Relaxed structures: LiIrAl2

One point defect at a time was put into LiIrAl2: Li vacancy; Ir vacancy. The perfect cell has 32 atoms. Its lattice was held, and the atoms relaxed.

A neutral Li vacancy in LiIrAl2 (Fm-3m), 32-atom cell, relaxed in PBE (Quantum ESPRESSO):
{"group": "Fm-3m", "cell": {"a": 12.082}, "sites": [["Al", "32f", 0.1203, 0.1203, 0.3797], ["Al", "32f", 0.1263, 0.1263, 0.1263], ["Ir", "8c", 0.25, 0.25, 0.25], ["Ir", "24e", 0, 0, 0.2472], ["Li", "4a", 0, 0, 0], ["Li", "24d", 0, 0.25, 0.25]]}

A neutral Li vacancy in LiIrAl2 (Fm-3m), 32-atom cell, relaxed in PBEsol (VASP):
{"group": "Fm-3m", "cell": {"a": 11.994}, "sites": [["Al", "32f", 0.1203, 0.1203, 0.3797], ["Al", "32f", 0.1263, 0.1263, 0.1263], ["Ir", "8c", 0.25, 0.25, 0.25], ["Ir", "24e", 0, 0, 0.2472], ["Li", "4a", 0, 0, 0], ["Li", "24d", 0, 0.25, 0.25]]}

A neutral Ir vacancy in LiIrAl2 (Fm-3m), 32-atom cell, relaxed in PBE (Quantum ESPRESSO):
{"group": "Fm-3m", "cell": {"a": 12.082}, "sites": [["Al", "32f", 0.1253, 0.1253, 0.3747], ["Al", "32f", 0.1286, 0.1286, 0.1286], ["Ir", "4b", 0, 0, 0.5], ["Ir", "24d", 0, 0.25, 0.25], ["Li", "8c", 0.25, 0.25, 0.25], ["Li", "24e", 0, 0, 0.2522]]}

A neutral Ir vacancy in LiIrAl2 (Fm-3m), 32-atom cell, relaxed in PBEsol (VASP):
{"group": "Fm-3m", "cell": {"a": 11.994}, "sites": [["Al", "32f", 0.1253, 0.1253, 0.3747], ["Al", "32f", 0.1289, 0.1289, 0.1289], ["Ir", "4b", 0, 0, 0.5], ["Ir", "24d", 0, 0.25, 0.25], ["Li", "8c", 0.25, 0.25, 0.25], ["Li", "24e", 0, 0, 0.2522]]}
